Computed properties of PdGa3Sn (P21/m)

The starting structure is a calculated one from the Alexandria database (agm005869170).

How was it computed?
We optimised the atoms and lattice with plane-wave r2SCAN in our DFT code, keeping the symmetry. For comparison we relaxed it with PBEsol (our DFT code) and the machine-learned potential PET-MAD-S 1.6.

Computing times, on virtual CPUs of a shared AMD EPYC server
Method | k-points | One run
r2SCAN (our DFT code) | 6×9×5 | 2.5 min on 1 CPU
r2SCAN (GPAW) | 6×9×5 | not given
PBEsol (our DFT code) | 6×9×5 | 94 s on 1 CPU
MS1 (VASP) | 6×9×5 | not given
r2SCAN+SOC (our DFT code) | 6×9×5 | 1.9 min on 4 CPUs
HSE06 (our DFT code) | 6×9×5 | 2.7 min on 8 CPUs
HSEsol (our DFT code) | 6×9×5 | 2.8 min on 8 CPUs
PET-MAD-S 1.6 | n/a | under 1 s on 1 CPU
One run is the wall time to compute the 10-atom cell from scratch, at fixed geometry with those k-points, plus any analysis of its bands, orbitals and charges, which differs between methods.

The density of states is a broadened average over interpolated bands, and can be 20% or more from the value at the Fermi level itself.

Where are the atoms?
The crystal is monoclinic (P21/m). Its primitive cell in POSCAR format:
PdGa3Sn
1.0
6.3647 0 -0.0403
0 3.94 0
-2.9425 0 7.4384
Ga Pd Sn
6 2 2
Direct
0.1443 0.75 0.9827
0.8557 0.25 0.0173
0.1588 0.75 0.6048
0.8412 0.25 0.3952
0.5797 0.75 0.1507
0.4203 0.25 0.8493
0.0044 0.75 0.2515
0.9956 0.25 0.7485
0.6452 0.75 0.6503
0.3548 0.25 0.3497

What does the calculation predict?
Formation energy (eV/atom): r2SCAN gives −0.182, PBEsol gives −0.272, PET-MAD-S 1.6 gives −0.185
Volume per atom (Å³): r2SCAN gives 18.61, PBEsol gives 18.31, PET-MAD-S 1.6 gives 18.64
Bulk modulus (GPa): PBEsol gives 83
Density of states at E_F (states/eV per atom): r2SCAN gives 0.31, PBEsol gives 0.33
Shear modulus (GPa): PBEsol gives 23
Debye temperature from elasticity (K): PBEsol gives 216
Highest phonon at Γ (cm⁻¹): PBEsol gives 221, PET-MAD-S 1.6 gives 221

It has no band gap in r2SCAN. It has none in HSE06 or HSEsol either.

What is known of its stability?
At 0 K, PBEsol finds no imaginary vibration at the zone centre, though PET-MAD-S 1.6 finds almost no stiffness against one strain.